Relaxed structures: SnSSe

In SnSSe, every Sn atom was replaced by Ge, Zr or Hf. Each began in the structure of SnSSe, and the atoms and the lattice relaxed within its symmetry.

SnSSe (P21/m), relaxed in optB88-vdW (CP2K):
{"group": "P2_1/m", "cell": {"a": 5.987, "b": 3.849, "c": 6.649, "beta": 90.67}, "sites": [["S", "2e", 0.2475, 0.25, 0.5818], ["Se", "2e", 0.2698, 0.75, 0.0894], ["Sn", "2e", 0.0053, 0.75, 0.7462]]}

GeSSe (P21/m), relaxed in r2SCAN+D3(BJ) (VASP):
{"group": "P2_1/m", "cell": {"a": 6.027, "b": 3.506, "c": 6.052, "beta": 90.67}, "sites": [["Ge", "2e", 0.001, 0.75, 0.7441], ["S", "2e", 0.2265, 0.25, 0.5826], ["Se", "2e", 0.249, 0.75, 0.0878]]}

GeSSe (P21/m), relaxed in optB88-vdW (CP2K):
{"group": "P2_1/m", "cell": {"a": 5.98, "b": 3.584, "c": 6.203, "beta": 90.96}, "sites": [["Ge", "2e", 0.0048, 0.75, 0.7438], ["S", "2e", 0.2354, 0.25, 0.581], ["Se", "2e", 0.2582, 0.75, 0.09]]}

ZrSSe (P21/m), relaxed in r2SCAN+D3(BJ) (VASP):
{"group": "P2_1/m", "cell": {"a": 6.057, "b": 3.728, "c": 6.453, "beta": 90.67}, "sites": [["S", "2e", 0.2358, 0.25, 0.5859], ["Se", "2e", 0.2609, 0.75, 0.0866], ["Zr", "2e", 0.0046, 0.75, 0.7451]]}

ZrSSe (P21/m), relaxed in PBE+D3(BJ) (VASP):
{"group": "P2_1/m", "cell": {"a": 5.928, "b": 3.687, "c": 6.379, "beta": 90.66}, "sites": [["S", "2e", 0.2453, 0.25, 0.5857], ["Se", "2e", 0.271, 0.75, 0.0869], ["Zr", "2e", 0.005, 0.75, 0.7449]]}

ZrSSe (P21/m), relaxed in optB88-vdW (CP2K):
{"group": "P2_1/m", "cell": {"a": 6.097, "b": 3.745, "c": 6.479, "beta": 90.88}, "sites": [["S", "2e", 0.2375, 0.25, 0.5864], ["Se", "2e", 0.2634, 0.75, 0.0882], ["Zr", "2e", 0.0059, 0.75, 0.7453]]}

HfSSe (P21/m), relaxed in optB88-vdW (CP2K):
{"group": "P2_1/m", "cell": {"a": 6.123, "b": 3.704, "c": 6.408, "beta": 91.05}, "sites": [["Hf", "2e", 0.0021, 0.75, 0.7449], ["S", "2e", 0.2328, 0.25, 0.588], ["Se", "2e", 0.2608, 0.75, 0.0877]]}

ZrSSe (P21/m), held on the lattice of SnSSe, relaxed in r2SCAN+D3(BJ) (VASP):
{"group": "P2_1/m", "cell": {"a": 6.115, "b": 3.745, "c": 6.474, "beta": 90.61}, "sites": [["S", "2e", 0.2324, 0.25, 0.5861], ["Se", "2e", 0.258, 0.75, 0.0861], ["Zr", "2e", 0.0041, 0.75, 0.7451]]}

ZrSSe (P21/m), held on the lattice of SnSSe, relaxed in PBE+D3(BJ) (VASP):
{"group": "P2_1/m", "cell": {"a": 5.925, "b": 3.757, "c": 6.493, "beta": 90.53}, "sites": [["S", "2e", 0.2401, 0.25, 0.5856], ["Se", "2e", 0.2662, 0.75, 0.086], ["Zr", "2e", 0.0048, 0.75, 0.7445]]}

ZrSSe (P21/m), held on the lattice of SnSSe, relaxed in optB88-vdW (CP2K):
{"group": "P2_1/m", "cell": {"a": 5.987, "b": 3.851, "c": 6.649, "beta": 90.69}, "sites": [["S", "2e", 0.2341, 0.25, 0.586], ["Se", "2e", 0.2602, 0.75, 0.087], ["Zr", "2e", 0.0059, 0.75, 0.7445]]}
